Relaxed structures: RbKBa2P2

In RbKBa2P2, every K atom was replaced by Na or Cs. Each began in the structure of RbKBa2P2, and the atoms and the lattice relaxed within its symmetry.

RbKBa2P2 (P-4m2), relaxed in HSE06 (our DFT code):
{"group": "P-4m2", "cell": {"a": 5.45, "c": 7.705}, "sites": [["Ba", "1b", 0.5, 0.5, 0], ["Ba", "1d", 0, 0, 0.5], ["K", "1c", 0.5, 0.5, 0.5], ["P", "2g", 0, 0.5, 0.7451], ["Rb", "1a", 0, 0, 0]]}

RbKBa2P2 (P-4m2), relaxed in PBEsol (our DFT code):
{"group": "P-4m2", "cell": {"a": 5.376, "c": 7.598}, "sites": [["Ba", "1b", 0.5, 0.5, 0], ["Ba", "1d", 0, 0, 0.5], ["K", "1c", 0.5, 0.5, 0.5], ["P", "2g", 0, 0.5, 0.7449], ["Rb", "1a", 0, 0, 0]]}

RbKBa2P2 (P-4m2), relaxed in r2SCAN (our DFT code):
{"group": "P-4m2", "cell": {"a": 5.455, "c": 7.711}, "sites": [["Ba", "1b", 0.5, 0.5, 0], ["Ba", "1d", 0, 0, 0.5], ["K", "1c", 0.5, 0.5, 0.5], ["P", "2g", 0, 0.5, 0.7447], ["Rb", "1a", 0, 0, 0]]}

RbKBa2P2 (P-4m2), relaxed in AM05 (VASP):
{"group": "P-4m2", "cell": {"a": 5.409, "c": 7.646}, "sites": [["Ba", "1b", 0.5, 0.5, 0], ["Ba", "1d", 0, 0, 0.5], ["K", "1c", 0.5, 0.5, 0.5], ["P", "2g", 0, 0.5, 0.745], ["Rb", "1a", 0, 0, 0]]}

RbKBa2P2 (P-4m2), relaxed in MS-B86bl (VASP):
{"group": "P-4m2", "cell": {"a": 5.51, "c": 7.791}, "sites": [["Ba", "1b", 0.5, 0.5, 0], ["Ba", "1d", 0, 0, 0.5], ["K", "1c", 0.5, 0.5, 0.5], ["P", "2g", 0, 0.5, 0.7451], ["Rb", "1a", 0, 0, 0]]}

RbNaBa2P2 (P-4m2), relaxed in PBEsol (our DFT code):
{"group": "P-4m2", "cell": {"a": 5.278, "c": 7.433}, "sites": [["Ba", "1b", 0.5, 0.5, 0], ["Ba", "1d", 0, 0, 0.5], ["Na", "1c", 0.5, 0.5, 0.5], ["P", "2g", 0, 0.5, 0.7365], ["Rb", "1a", 0, 0, 0]]}

RbNaBa2P2 (P-4m2), relaxed in r2SCAN (our DFT code):
{"group": "P-4m2", "cell": {"a": 5.352, "c": 7.543}, "sites": [["Ba", "1b", 0.5, 0.5, 0], ["Ba", "1d", 0, 0, 0.5], ["Na", "1c", 0.5, 0.5, 0.5], ["P", "2g", 0, 0.5, 0.7362], ["Rb", "1a", 0, 0, 0]]}

RbNaBa2P2 (P-4m2), relaxed in AM05 (VASP):
{"group": "P-4m2", "cell": {"a": 5.306, "c": 7.476}, "sites": [["Ba", "1b", 0.5, 0.5, 0], ["Ba", "1d", 0, 0, 0.5], ["Na", "1c", 0.5, 0.5, 0.5], ["P", "2g", 0, 0.5, 0.7365], ["Rb", "1a", 0, 0, 0]]}

RbNaBa2P2 (P-4m2), relaxed in MS-B86bl (VASP):
{"group": "P-4m2", "cell": {"a": 5.385, "c": 7.597}, "sites": [["Ba", "1b", 0.5, 0.5, 0], ["Ba", "1d", 0, 0, 0.5], ["Na", "1c", 0.5, 0.5, 0.5], ["P", "2g", 0, 0.5, 0.7364], ["Rb", "1a", 0, 0, 0]]}

CsRbBa2P2 (P-4m2), relaxed in PBEsol (our DFT code):
{"group": "P-4m2", "cell": {"a": 5.468, "c": 7.727}, "sites": [["Ba", "1b", 0.5, 0.5, 0], ["Ba", "1d", 0, 0, 0.5], ["Cs", "1c", 0.5, 0.5, 0.5], ["P", "2g", 0, 0.5, 0.7562], ["Rb", "1a", 0, 0, 0]]}

CsRbBa2P2 (P-4m2), relaxed in r2SCAN (our DFT code):
{"group": "P-4m2", "cell": {"a": 5.565, "c": 7.866}, "sites": [["Ba", "1b", 0.5, 0.5, 0], ["Ba", "1d", 0, 0, 0.5], ["Cs", "1c", 0.5, 0.5, 0.5], ["P", "2g", 0, 0.5, 0.7568], ["Rb", "1a", 0, 0, 0]]}

CsRbBa2P2 (P-4m2), relaxed in AM05 (VASP):
{"group": "P-4m2", "cell": {"a": 5.509, "c": 7.786}, "sites": [["Ba", "1b", 0.5, 0.5, 0], ["Ba", "1d", 0, 0, 0.5], ["Cs", "1c", 0.5, 0.5, 0.5], ["P", "2g", 0, 0.5, 0.7563], ["Rb", "1a", 0, 0, 0]]}

CsRbBa2P2 (P-4m2), relaxed in MS-B86bl (VASP):
{"group": "P-4m2", "cell": {"a": 5.62, "c": 7.947}, "sites": [["Ba", "1b", 0.5, 0.5, 0], ["Ba", "1d", 0, 0, 0.5], ["Cs", "1c", 0.5, 0.5, 0.5], ["P", "2g", 0, 0.5, 0.7561], ["Rb", "1a", 0, 0, 0]]}
